Relaxed structures: Pb2P3O10

In Pb2P3O10, every Pb atom was replaced by Si or Sn. Each began in the structure of Pb2P3O10, and the atoms and the lattice relaxed within its symmetry.

Pb2P3O10 (Cm), unstable to distortion according to a learned potential, relaxed in r2SCAN (VASP):
{"group": "Cm", "cell": {"a": 5.534, "b": 14.801, "c": 4.91, "beta": 98.17}, "sites": [["O", "2a", 0.2374, 0.5, 0.0625], ["O", "2a", 0.2807, 0, 0.1294], ["O", "4b", 0.0826, 0.2925, 0.7728], ["O", "4b", 0.1032, 0.4161, 0.4505], ["O", "4b", 0.1995, 0.1117, 0.6248], ["O", "4b", 0.3425, 0.2175, 0.2869], ["P", "2a", 0.0439, 0.5, 0.25], ["P", "4b", 0.4186, 0.1597, 0.5432], ["Pb", "4b", 0.4963, 0.3528, 0.0048]]}

Pb2P3O10 (Cm), unstable to distortion according to a learned potential, relaxed in PBEsol (VASP):
{"group": "Cm", "cell": {"a": 5.521, "b": 14.783, "c": 4.913, "beta": 98.11}, "sites": [["O", "2a", 0.2407, 0.5, 0.0602], ["O", "2a", 0.2781, 0, 0.128], ["O", "4b", 0.0846, 0.2918, 0.7748], ["O", "4b", 0.1055, 0.4155, 0.4498], ["O", "4b", 0.1974, 0.1111, 0.6255], ["O", "4b", 0.3402, 0.2187, 0.2861], ["P", "2a", 0.0443, 0.5, 0.2484], ["P", "4b", 0.4177, 0.1603, 0.5437], ["Pb", "4b", 0.4966, 0.3526, 0.0059]]}

Sn2P3O10 (Cm), unstable to distortion according to a learned potential, relaxed in PBEsol (VASP):
{"group": "Cm", "cell": {"a": 5.495, "b": 14.601, "c": 4.833, "beta": 98.65}, "sites": [["O", "2a", 0.2429, 0.5, 0.0601], ["O", "2a", 0.2769, 0, 0.1383], ["O", "4b", 0.0793, 0.2843, 0.7672], ["O", "4b", 0.1099, 0.4145, 0.4604], ["O", "4b", 0.2048, 0.1088, 0.6488], ["O", "4b", 0.3222, 0.2132, 0.271], ["P", "2a", 0.0483, 0.5, 0.2511], ["P", "4b", 0.4143, 0.1601, 0.5439], ["Sn", "4b", 0.0091, 0.1491, 0.9881]]}

Sn2P3O10 (Cm), held on the lattice of Pb2P3O10, relaxed in r2SCAN (VASP):
{"group": "Cm", "cell": {"a": 5.535, "b": 14.796, "c": 4.91, "beta": 98.17}, "sites": [["O", "2a", 0.243, 0.5, 0.0752], ["O", "2a", 0.2833, 0, 0.1441], ["O", "4b", 0.0704, 0.2826, 0.7513], ["O", "4b", 0.1044, 0.4159, 0.4654], ["O", "4b", 0.2104, 0.1094, 0.6557], ["O", "4b", 0.3199, 0.207, 0.2693], ["P", "2a", 0.0488, 0.5, 0.2593], ["P", "4b", 0.4137, 0.159, 0.5417], ["Sn", "4b", 0.0174, 0.1491, 0.9813]]}

Sn2P3O10 (Cm), held on the lattice of Pb2P3O10, relaxed in PBEsol (VASP):
{"group": "Cm", "cell": {"a": 5.522, "b": 14.783, "c": 4.913, "beta": 98.11}, "sites": [["O", "2a", 0.2482, 0.5, 0.0726], ["O", "2a", 0.2812, 0, 0.1389], ["O", "4b", 0.0758, 0.2841, 0.7579], ["O", "4b", 0.1059, 0.4155, 0.4628], ["O", "4b", 0.2052, 0.1095, 0.6518], ["O", "4b", 0.3211, 0.2102, 0.271], ["P", "2a", 0.0491, 0.5, 0.2558], ["P", "4b", 0.4131, 0.1596, 0.5423], ["Sn", "4b", 0.0134, 0.1498, 0.9847]]}
